Relaxed structures: Sn3S2Se4

The S and Se atoms of Sn3S2Se4 were arranged in different patterns on the sites that they share. All patterns used one cell of 9 atoms with 6 of these sites, and the atoms and the lattice relaxed.

Sn3S2Se4 (C2/m), C2/m order with 56% unlike pairs, relaxed in PBE+D3(BJ) (VASP):
{"group": "C2/m", "cell": {"a": 19.618, "b": 3.788, "c": 5.955, "beta": 90.0}, "sites": [["S", "4i", 0.1105, 0, 0.7566], ["Se", "4i", 0.0548, 0.5, 0.2709], ["Se", "4i", 0.2226, 0, 0.2697], ["Sn", "2a", 0, 0, 0], ["Sn", "4i", 0.1659, 0.5, 0.9974]]}

Sn3S2Se4 (C2/m), C2/m order with 44% unlike pairs, relaxed in PBE+D3(BJ) (VASP):
{"group": "C2/m", "cell": {"a": 19.624, "b": 3.788, "c": 5.954, "beta": 90.45}, "sites": [["S", "4i", 0.0564, 0, 0.241], ["Se", "4i", 0.1084, 0.5, 0.7239], ["Se", "4i", 0.2207, 0.5, 0.2667], ["Sn", "2b", 0, 0.5, 0], ["Sn", "4i", 0.1649, 0, 0.995]]}

Sn3S2Se4 (C2/m), C2/m order with 33% unlike pairs, relaxed in PBE+D3(BJ) (VASP):
{"group": "C2/m", "cell": {"a": 19.634, "b": 3.788, "c": 5.96, "beta": 90.39}, "sites": [["S", "4i", 0.2227, 0.5, 0.7545], ["Se", "4i", 0.0563, 0, 0.7301], ["Se", "4i", 0.1135, 0.5, 0.2677], ["Sn", "2b", 0, 0.5, 0], ["Sn", "4i", 0.169, 0, 0.9973]]}
